Relaxed structures: SiO2

Films of SiO2 with (110) faces were cut to different thicknesses. Each has the bulk's composition, and bare surfaces. The in-plane lattice was held at the bulk's, and all atoms relaxed.

The (110) surface of SiO2 (C2221), 4.3 Å film, relaxed in LDA (VASP):
12
Lattice="8.1411 0 0 0 5.06 0 0 0 16.16" pbc="T T F"
O 4.474 3.874 6.972
O 7.736 3.87 6.973
O 2.035 2.722 7.321
Si 0.533 2.84 7.875
Si 3.538 2.844 7.875
O 0.002 1.335 8.079
O 4.072 1.341 8.081
Si 4.603 4.896 8.285
Si 7.608 4.892 8.285
O 6.106 5.014 8.839
O 0.403 3.862 9.188
O 3.666 3.867 9.187

The (110) surface of SiO2 (C2221), 12.9 Å film, relaxed in LDA (VASP):
36
Lattice="8.1411 0 0 0 5.06 0 0 0 24.749" pbc="T T F"
O 7.28 3.492 7.151
O 4.293 4.921 7.245
O 1.916 3.652 7.684
Si 0.318 3.278 8.113
Si 3.42 3.809 8.07
Si 4.734 0.899 8.421
O 4.137 2.392 8.39
O 0.556 1.76 8.753
O 6.193 0.825 8.988
Si 7.745 0.693 9.47
O 0.207 4.262 9.473
O 3.698 4.918 9.49
O 7.696 1.051 11.079
Si 3.581 0.053 11.172
O 4.571 1.307 11.371
O 2.077 0.352 11.622
O 4.168 3.8 11.845
Si 0.576 0.535 12.202
Si 4.646 2.433 12.547
O 0.097 4.228 12.904
O 6.147 2.617 13.127
O 0.5 1.661 13.378
Si 7.652 2.915 13.577
O 3.625 1.918 13.67
Si 3.674 2.276 15.279
O 7.769 3.11 15.259
O 4.278 3.766 15.276
O 2.123 2.144 15.761
O 4.626 1.208 15.996
Si 0.663 2.069 16.328
O 0.067 0.576 16.359
Si 4.388 4.75 16.636
Si 7.491 4.219 16.679
O 5.986 4.377 17.065
O 0.222 3.107 17.504
O 3.209 4.537 17.597
